Relaxed structures: Nb2CrMn3Ru6

In Nb2CrMn3Ru6, every Ru atom was replaced by Co, Ni or Ir. Each began in the structure of Nb2CrMn3Ru6, and the atoms and the lattice relaxed within its symmetry.

Nb2CrMn3Ru6 (C2/m), spin-polarized, relaxed in r2SCAN:
{"group": "C2/m", "cell": {"a": 8.676, "b": 6.096, "c": 6.825, "beta": 107.79}, "sites": [["Cr", "2a", 0, 0, 0], ["Mn", "2b", 0, 0.5, 0], ["Mn", "4i", 0.167, 0, 0.6693], ["Nb", "4i", 0.1733, 0.5, 0.6712], ["Ru", "4e", 0.25, 0.25, 0], ["Ru", "8j", 0.0798, 0.2511, 0.3319]]}

Nb2CrMn3Co6 (C2/m), spin-polarized, relaxed in r2SCAN:
{"group": "C2/m", "cell": {"a": 8.338, "b": 5.871, "c": 6.575, "beta": 108.12}, "sites": [["Co", "4e", 0.25, 0.25, 0], ["Co", "8j", 0.0794, 0.252, 0.333], ["Cr", "2a", 0, 0, 0], ["Mn", "2b", 0, 0.5, 0], ["Mn", "4i", 0.1667, 0, 0.6706], ["Nb", "4i", 0.1751, 0.5, 0.671]]}

Nb2CrMn3Ni6 (C2/m), spin-polarized, relaxed in r2SCAN (doubtful):
{"group": "C2/m", "cell": {"a": 8.952, "b": 5.302, "c": 6.393, "beta": 91.92}, "sites": [["Cr", "2a", 0, 0, 0], ["Mn", "2b", 0, 0.5, 0], ["Mn", "4i", 0.1691, 0, 0.6676], ["Nb", "4i", 0.1713, 0.5, 0.6614], ["Ni", "4e", 0.25, 0.25, 0], ["Ni", "8j", 0.0789, 0.2474, 0.3296]]}

Nb2CrMn3Ir6 (C2/m), spin-polarized, relaxed in r2SCAN (doubtful):
{"group": "C2/m", "cell": {"a": 9.074, "b": 5.816, "c": 6.793, "beta": 99.71}, "sites": [["Cr", "2a", 0, 0, 0], ["Ir", "4e", 0.25, 0.25, 0], ["Ir", "8j", 0.0699, 0.2502, 0.3256], ["Mn", "2b", 0, 0.5, 0], ["Mn", "4i", 0.1745, 0, 0.6676], ["Nb", "4i", 0.1796, 0.5, 0.659]]}

Nb2CrMn3Ni6 (C2/m), held on the lattice of Nb2CrMn3Ru6, spin-polarized, relaxed in PBEsol:
{"group": "C2/m", "cell": {"a": 8.607, "b": 5.976, "c": 6.727, "beta": 106.85}, "sites": [["Cr", "2a", 0, 0, 0], ["Mn", "2b", 0, 0.5, 0], ["Mn", "4i", 0.1811, 0, 0.6667], ["Nb", "4i", 0.1939, 0.5, 0.6534], ["Ni", "4e", 0.25, 0.25, 0], ["Ni", "8j", 0.0488, 0.2581, 0.3252]]}

Nb2CrMn3Ni6 (C2/m), held on the lattice of Nb2CrMn3Ru6, spin-polarized, relaxed in r2SCAN (doubtful):
{"group": "C2/m", "cell": {"a": 8.676, "b": 6.096, "c": 6.825, "beta": 107.79}, "sites": [["Cr", "2a", 0, 0, 0], ["Mn", "2b", 0, 0.5, 0], ["Mn", "4i", 0.1595, 0, 0.6675], ["Nb", "4i", 0.1793, 0.5, 0.672], ["Ni", "4e", 0.25, 0.25, 0], ["Ni", "8j", 0.0843, 0.2745, 0.3454]]}
